Relaxed structures: Mg2SSe

In Mg2SSe, every Mg atom was replaced by Ca, Co or Zn. Each began in the structure of Mg2SSe, and the atoms and the lattice relaxed within its symmetry.

Mg2SSe (I-42d), relaxed in PBEsol (VASP):
{"group": "I-42d", "cell": {"a": 5.796, "c": 11.558}, "sites": [["Mg", "8d", 0.2335, 0.75, 0.625], ["S", "4b", 0, 0, 0.5], ["Se", "4a", 0, 0, 0]]}

Mg2SSe (I-42d), relaxed in vdW-DF2 (VASP):
{"group": "I-42d", "cell": {"a": 5.895, "c": 11.761}, "sites": [["Mg", "8d", 0.2329, 0.75, 0.625], ["S", "4b", 0, 0, 0.5], ["Se", "4a", 0, 0, 0]]}

Mg2SSe (I-42d), relaxed in AM05 (SIESTA):
{"group": "I-42d", "cell": {"a": 5.852, "c": 11.718}, "sites": [["Mg", "8d", 0.2346, 0.75, 0.625], ["S", "4b", 0, 0, 0.5], ["Se", "4a", 0, 0, 0]]}

Ca2SSe (I-42d), relaxed in PBEsol (VASP):
{"group": "I-42d", "cell": {"a": 6.395, "c": 12.631}, "sites": [["Ca", "8d", 0.2346, 0.75, 0.625], ["S", "4b", 0, 0, 0.5], ["Se", "4a", 0, 0, 0]]}

Ca2SSe (I-42d), relaxed in r2SCAN (VASP):
{"group": "I-42d", "cell": {"a": 6.446, "c": 12.794}, "sites": [["Ca", "8d", 0.2352, 0.75, 0.625], ["S", "4b", 0, 0, 0.5], ["Se", "4a", 0, 0, 0]]}

Ca2SSe (I-42d), relaxed in AM05 (SIESTA):
{"group": "I-42d", "cell": {"a": 6.425, "c": 12.632}, "sites": [["Ca", "8d", 0.2346, 0.75, 0.625], ["S", "4b", 0, 0, 0.5], ["Se", "4a", 0, 0, 0]]}

Co2SSe (I-42d), unstable to distortion according to a learned potential, relaxed in vdW-DF2 (VASP):
{"group": "I-42d", "cell": {"a": 5.248, "c": 10.641}, "sites": [["Co", "8d", 0.2185, 0.75, 0.625], ["S", "4b", 0, 0, 0.5], ["Se", "4a", 0, 0, 0]]}

Co2SSe (I-42d), unstable to distortion according to a learned potential, relaxed in r2SCAN (VASP):
{"group": "I-42d", "cell": {"a": 5.024, "c": 10.293}, "sites": [["Co", "8d", 0.2179, 0.75, 0.625], ["S", "4b", 0, 0, 0.5], ["Se", "4a", 0, 0, 0]]}

Co2SSe (I-42d), unstable to distortion according to a learned potential, relaxed in AM05 (SIESTA):
{"group": "I-42d", "cell": {"a": 4.842, "c": 10.855}, "sites": [["Co", "8d", 0.2095, 0.75, 0.625], ["S", "4b", 0, 0, 0.5], ["Se", "4a", 0, 0, 0]]}

Zn2SSe (I-42d), relaxed in AM05 (SIESTA):
{"group": "I-42d", "cell": {"a": 5.504, "c": 11.009}, "sites": [["S", "4b", 0, 0, 0.5], ["Se", "4a", 0, 0, 0], ["Zn", "8d", 0.2306, 0.75, 0.625]]}
